Crystal record: CaLa2Zn6 (P6/mmm)

The starting structure is a calculated one from the Alexandria database (agm005616647).

How was it computed?
The geometry is from r2SCAN (VASP, 450 eV cutoff) under symmetry constraints. Single-point runs followed with the hybrid HSE06 (VASP). Values from PBEsol (VASP) and the machine-learned potential PET-OMat-S follow a separate relaxation.

Computing times, on virtual CPUs of a shared Intel Xeon server
Method | k-points | One run
r2SCAN (VASP) | 5×5×9 | 4.8 min on 8 CPUs
PBEsol (VASP) | 5×5×9 | 3.1 min on 1 CPU
mBEEF (VASP) | 5×5×9 | 6.2 min on 4 CPUs
HSE06 (VASP) | 6×6×8 | 81 min on 16 CPUs
PET-OMat-S | n/a | under 1 s on 1 CPU
One run is the wall time to compute the 9-atom cell from scratch, at fixed geometry with those k-points, plus any analysis of its bands, orbitals and charges, which differs between methods. HSE06 (VASP) takes its exact exchange from every second k-point along each axis.

A machine-learned potential finds that this structure, once disturbed, distorts and gains at least 16 meV per atom. HSE06 tends to make a metal's bands too wide and its moments too large, so a GGA is often nearer to measurement. The density of states is a broadened average over interpolated bands, and can be 20% or more from the value at the Fermi level itself.

Where are the atoms?
The crystal is hexagonal (P6/mmm). Its primitive cell in POSCAR format:
CaLa2Zn6
1.0
0 3.9196 -6.7889
0 3.9196 6.7889
3.7981 0 0
Ca Zn La
1 6 2
Direct
0 0 0
0.3283 0 0.5
0.6717 0 0.5
0.3283 0.3283 0.5
0.6717 0.6717 0.5
0 0.3283 0.5
0 0.6717 0.5
0.3333 0.6667 0
0.6667 0.3333 0

What does the calculation predict?
Method | Formation energy (eV/atom) | Volume per atom (Å³) | Bulk modulus (GPa) | Density of states at E_F (states/eV per atom)
r2SCAN | −0.352 | 22.46 | n/a | 0.69
HSE06 | n/a | n/a | n/a | 0.50
PBEsol | −0.298 | 21.49 | n/a | 0.79
PET-OMat-S | −0.337 | 22.80 | 45 | n/a

It has no band gap in r2SCAN, and the states at the Fermi level are mainly Zn p and La d. It has none in HSE06 either.

What is known of its stability?
At 0 K, PET-OMat-S finds a vibration that is very soft or unstable.